Computed properties of Mg4Sn2STe5 (P3m1)

Mg4Sn2STe5 was modelled from Pb4Sn2STe5 (P3m1; itself made from PbTe by substitution) by replacing Pb by Mg.

How was it computed?
The geometry is from PBEsol (our DFT code, 420 eV cutoff) under symmetry constraints. Values from the machine-learned potential MACE-MPA-0 follow a separate relaxation.

Computing times, on virtual CPUs of a shared AMD EPYC server
Method | k-points | One run
PBEsol (our DFT code) | 9×9×2 | 76 s on 1 CPU
r2SCAN (our DFT code) | 9×9×2 | 64 s on 1 CPU
TASK (VASP) | 9×9×2 | not given
HSE06 (VASP) | 8×8×2 | not given
MACE-MPA-0 | n/a | under 1 s on 1 CPU
One run is the wall time to compute the 12-atom cell from scratch, at fixed geometry with those k-points, plus any analysis of its bands, orbitals and charges, which differs between methods. HSE06 (VASP) takes its exact exchange from every second k-point along each axis.

The formation energy's elemental references include the S8 molecule.

Where are the atoms?
data_Mg4Sn2STe5
_symmetry_space_group_name_H-M 'P3m1'
_symmetry_Int_Tables_number 156
_cell_length_a 4.203
_cell_length_b 4.203
_cell_length_c 20.617
_cell_angle_alpha 90
_cell_angle_beta 90
_cell_angle_gamma 120
loop_
_atom_site_label
_atom_site_fract_x
_atom_site_fract_y
_atom_site_fract_z
S1 0.3333 0.6667 0.6737
Sn1 0.6667 0.3333 0.5931
Sn2 0.3333 0.6667 0.9119
Te1 0 0 0.0079
Te2 0.3333 0.6667 0.1708
Te3 0.6667 0.3333 0.3359
Te4 0 0 0.499
Te5 0.6667 0.3333 0.8182
Mg1 0.6667 0.3333 0.0873
Mg2 0 0 0.2517
Mg3 0.3333 0.6667 0.4162
Mg4 0 0 0.7343

What is known of its stability?
At 0 K, PBEsol finds no imaginary vibration at the zone centre, though r2SCAN in our DFT code finds a vibration that is very soft or unstable.

What does the calculation predict?
Property | Method and value
Formation energy (eV/atom) | PBEsol gives −0.679, MACE-MPA-0 gives −0.680
Volume per atom (Å³) | PBEsol gives 26.29, MACE-MPA-0 gives 27.44
Bulk modulus (GPa) | PBEsol gives 51, MACE-MPA-0 gives 42

It has no band gap in PBEsol. TASK in the program VASP disagrees on the band gap, giving 0.71 eV.